Relaxed structures: MgCd5S2Te4

In MgCd5S2Te4 at 6 GPa, every Cd atom was replaced by Zn or Hg. Each began in the structure of MgCd5S2Te4, and the atoms and the lattice relaxed at 6 GPa within its symmetry.

MgCd5S2Te4 (P3m1), at 6 GPa, relaxed in r2SCAN (our DFT code):
{"group": "P3m1", "cell": {"a": 4.302, "c": 21.154}, "sites": [["Cd", "1b", "1/3", "2/3", 0.6658], ["Cd", "1b", "1/3", "2/3", 0.9895], ["Cd", "1c", "2/3", "1/3", 0.1708], ["Cd", "1c", "2/3", "1/3", 0.4847], ["Cd", "1c", "2/3", "1/3", 0.8457], ["Mg", "1b", "1/3", "2/3", 0.3456], ["S", "1b", "1/3", "2/3", 0.4575], ["S", "1c", "2/3", "1/3", 0.9624], ["Te", "1b", "1/3", "2/3", 0.1196], ["Te", "1b", "1/3", "2/3", 0.7943], ["Te", "1c", "2/3", "1/3", 0.2995], ["Te", "1c", "2/3", "1/3", 0.6147]]}

MgCd5S2Te4 (P3m1), at 6 GPa, relaxed in LDA (Quantum ESPRESSO):
{"group": "P3m1", "cell": {"a": 4.231, "c": 20.841}, "sites": [["Cd", "1b", "1/3", "2/3", 0.6659], ["Cd", "1b", "1/3", "2/3", 0.989], ["Cd", "1c", "2/3", "1/3", 0.1707], ["Cd", "1c", "2/3", "1/3", 0.4844], ["Cd", "1c", "2/3", "1/3", 0.846], ["Mg", "1b", "1/3", "2/3", 0.3461], ["S", "1b", "1/3", "2/3", 0.4586], ["S", "1c", "2/3", "1/3", 0.9627], ["Te", "1b", "1/3", "2/3", 0.119], ["Te", "1b", "1/3", "2/3", 0.7942], ["Te", "1c", "2/3", "1/3", 0.299], ["Te", "1c", "2/3", "1/3", 0.6144]]}

MgCd5S2Te4 (P3m1), at 6 GPa, relaxed in MS-B86bl (VASP):
{"group": "P3m1", "cell": {"a": 4.314, "c": 21.22}, "sites": [["Cd", "1b", "1/3", "2/3", 0.666], ["Cd", "1b", "1/3", "2/3", 0.9904], ["Cd", "1c", "2/3", "1/3", 0.1702], ["Cd", "1c", "2/3", "1/3", 0.4864], ["Cd", "1c", "2/3", "1/3", 0.8446], ["Mg", "1b", "1/3", "2/3", 0.3453], ["S", "1b", "1/3", "2/3", 0.4575], ["S", "1c", "2/3", "1/3", 0.9617], ["Te", "1b", "1/3", "2/3", 0.1198], ["Te", "1b", "1/3", "2/3", 0.7941], ["Te", "1c", "2/3", "1/3", 0.2982], ["Te", "1c", "2/3", "1/3", 0.6158]]}

MgCd5S2Te4 (P3m1), at 6 GPa, relaxed in revM06 (VASP):
{"group": "P3m1", "cell": {"a": 4.292, "c": 21.289}, "sites": [["Cd", "1b", "1/3", "2/3", 0.6659], ["Cd", "1b", "1/3", "2/3", 0.9906], ["Cd", "1c", "2/3", "1/3", 0.172], ["Cd", "1c", "2/3", "1/3", 0.4847], ["Cd", "1c", "2/3", "1/3", 0.846], ["Mg", "1b", "1/3", "2/3", 0.3452], ["S", "1b", "1/3", "2/3", 0.4559], ["S", "1c", "2/3", "1/3", 0.9624], ["Te", "1b", "1/3", "2/3", 0.1198], ["Te", "1b", "1/3", "2/3", 0.7937], ["Te", "1c", "2/3", "1/3", 0.3], ["Te", "1c", "2/3", "1/3", 0.6138]]}

MgZn5S2Te4 (P3m1), at 6 GPa, relaxed in r2SCAN (our DFT code):
{"group": "P3m1", "cell": {"a": 4.048, "c": 20.165}, "sites": [["Mg", "1b", "1/3", "2/3", 0.3478], ["S", "1b", "1/3", "2/3", 0.4657], ["S", "1c", "2/3", "1/3", 0.9581], ["Te", "1b", "1/3", "2/3", 0.1143], ["Te", "1b", "1/3", "2/3", 0.7961], ["Te", "1c", "2/3", "1/3", 0.2882], ["Te", "1c", "2/3", "1/3", 0.6218], ["Zn", "1b", "1/3", "2/3", 0.6699], ["Zn", "1b", "1/3", "2/3", 0.9866], ["Zn", "1c", "2/3", "1/3", 0.1622], ["Zn", "1c", "2/3", "1/3", 0.4941], ["Zn", "1c", "2/3", "1/3", 0.8452]]}

MgZn5S2Te4 (P3m1), at 6 GPa, relaxed in PBEsol (our DFT code):
{"group": "P3m1", "cell": {"a": 4.015, "c": 20.06}, "sites": [["Mg", "1b", "1/3", "2/3", 0.3485], ["S", "1b", "1/3", "2/3", 0.4668], ["S", "1c", "2/3", "1/3", 0.9582], ["Te", "1b", "1/3", "2/3", 0.1137], ["Te", "1b", "1/3", "2/3", 0.7961], ["Te", "1c", "2/3", "1/3", 0.2874], ["Te", "1c", "2/3", "1/3", 0.6217], ["Zn", "1b", "1/3", "2/3", 0.6701], ["Zn", "1b", "1/3", "2/3", 0.986], ["Zn", "1c", "2/3", "1/3", 0.1618], ["Zn", "1c", "2/3", "1/3", 0.4941], ["Zn", "1c", "2/3", "1/3", 0.8455]]}

MgZn5S2Te4 (P3m1), at 6 GPa, relaxed in LDA (Quantum ESPRESSO):
{"group": "P3m1", "cell": {"a": 3.979, "c": 19.899}, "sites": [["Mg", "1b", "1/3", "2/3", 0.3486], ["S", "1b", "1/3", "2/3", 0.4668], ["S", "1c", "2/3", "1/3", 0.9584], ["Te", "1b", "1/3", "2/3", 0.1136], ["Te", "1b", "1/3", "2/3", 0.7961], ["Te", "1c", "2/3", "1/3", 0.2878], ["Te", "1c", "2/3", "1/3", 0.6214], ["Zn", "1b", "1/3", "2/3", 0.67], ["Zn", "1b", "1/3", "2/3", 0.9859], ["Zn", "1c", "2/3", "1/3", 0.162], ["Zn", "1c", "2/3", "1/3", 0.4936], ["Zn", "1c", "2/3", "1/3", 0.8458]]}

MgZn5S2Te4 (P3m1), at 6 GPa, relaxed in HSE06 (VASP):
{"group": "P3m1", "cell": {"a": 4.062, "c": 20.211}, "sites": [["Mg", "1b", "1/3", "2/3", 0.3478], ["S", "1b", "1/3", "2/3", 0.4652], ["S", "1c", "2/3", "1/3", 0.9584], ["Te", "1b", "1/3", "2/3", 0.1147], ["Te", "1b", "1/3", "2/3", 0.7961], ["Te", "1c", "2/3", "1/3", 0.289], ["Te", "1c", "2/3", "1/3", 0.6214], ["Zn", "1b", "1/3", "2/3", 0.6695], ["Zn", "1b", "1/3", "2/3", 0.9868], ["Zn", "1c", "2/3", "1/3", 0.1626], ["Zn", "1c", "2/3", "1/3", 0.4935], ["Zn", "1c", "2/3", "1/3", 0.8452]]}

MgHg5S2Te4 (P3m1), at 6 GPa, relaxed in r2SCAN (our DFT code):
{"group": "P3m1", "cell": {"a": 4.317, "c": 21.283}, "sites": [["Hg", "1b", "1/3", "2/3", 0.6659], ["Hg", "1b", "1/3", "2/3", 0.9911], ["Hg", "1c", "2/3", "1/3", 0.1722], ["Hg", "1c", "2/3", "1/3", 0.4847], ["Hg", "1c", "2/3", "1/3", 0.8451], ["Mg", "1b", "1/3", "2/3", 0.345], ["S", "1b", "1/3", "2/3", 0.4564], ["S", "1c", "2/3", "1/3", 0.9616], ["Te", "1b", "1/3", "2/3", 0.1204], ["Te", "1b", "1/3", "2/3", 0.7933], ["Te", "1c", "2/3", "1/3", 0.2999], ["Te", "1c", "2/3", "1/3", 0.6143]]}

MgHg5S2Te4 (P3m1), at 6 GPa, relaxed in PBEsol (our DFT code):
{"group": "P3m1", "cell": {"a": 4.285, "c": 21.085}, "sites": [["Hg", "1b", "1/3", "2/3", 0.6657], ["Hg", "1b", "1/3", "2/3", 0.9904], ["Hg", "1c", "2/3", "1/3", 0.1718], ["Hg", "1c", "2/3", "1/3", 0.484], ["Hg", "1c", "2/3", "1/3", 0.845], ["Mg", "1b", "1/3", "2/3", 0.3458], ["S", "1b", "1/3", "2/3", 0.4581], ["S", "1c", "2/3", "1/3", 0.9619], ["Te", "1b", "1/3", "2/3", 0.1202], ["Te", "1b", "1/3", "2/3", 0.7933], ["Te", "1c", "2/3", "1/3", 0.2996], ["Te", "1c", "2/3", "1/3", 0.6142]]}

MgHg5S2Te4 (P3m1), at 6 GPa, relaxed in LDA (Quantum ESPRESSO):
{"group": "P3m1", "cell": {"a": 4.255, "c": 20.979}, "sites": [["Hg", "1b", "1/3", "2/3", 0.6656], ["Hg", "1b", "1/3", "2/3", 0.9898], ["Hg", "1c", "2/3", "1/3", 0.1724], ["Hg", "1c", "2/3", "1/3", 0.4826], ["Hg", "1c", "2/3", "1/3", 0.8461], ["Mg", "1b", "1/3", "2/3", 0.346], ["S", "1b", "1/3", "2/3", 0.4581], ["S", "1c", "2/3", "1/3", 0.9625], ["Te", "1b", "1/3", "2/3", 0.12], ["Te", "1b", "1/3", "2/3", 0.7932], ["Te", "1c", "2/3", "1/3", 0.3003], ["Te", "1c", "2/3", "1/3", 0.6133]]}

MgHg5S2Te4 (P3m1), at 6 GPa, relaxed in MS-B86bl (VASP):
{"group": "P3m1", "cell": {"a": 4.329, "c": 21.234}, "sites": [["Hg", "1b", "1/3", "2/3", 0.6658], ["Hg", "1b", "1/3", "2/3", 0.9921], ["Hg", "1c", "2/3", "1/3", 0.1709], ["Hg", "1c", "2/3", "1/3", 0.4866], ["Hg", "1c", "2/3", "1/3", 0.843], ["Mg", "1b", "1/3", "2/3", 0.3451], ["S", "1b", "1/3", "2/3", 0.4573], ["S", "1c", "2/3", "1/3", 0.9606], ["Te", "1b", "1/3", "2/3", 0.1209], ["Te", "1b", "1/3", "2/3", 0.7933], ["Te", "1c", "2/3", "1/3", 0.2985], ["Te", "1c", "2/3", "1/3", 0.6159]]}

MgHg5S2Te4 (P3m1), at 6 GPa, relaxed in revM06 (VASP):
{"group": "P3m1", "cell": {"a": 4.307, "c": 21.394}, "sites": [["Hg", "1b", "1/3", "2/3", 0.6666], ["Hg", "1b", "1/3", "2/3", 0.9924], ["Hg", "1c", "2/3", "1/3", 0.1726], ["Hg", "1c", "2/3", "1/3", 0.487], ["Hg", "1c", "2/3", "1/3", 0.8449], ["Mg", "1b", "1/3", "2/3", 0.3438], ["S", "1b", "1/3", "2/3", 0.454], ["S", "1c", "2/3", "1/3", 0.9614], ["Te", "1b", "1/3", "2/3", 0.1203], ["Te", "1b", "1/3", "2/3", 0.7932], ["Te", "1c", "2/3", "1/3", 0.2995], ["Te", "1c", "2/3", "1/3", 0.6143]]}
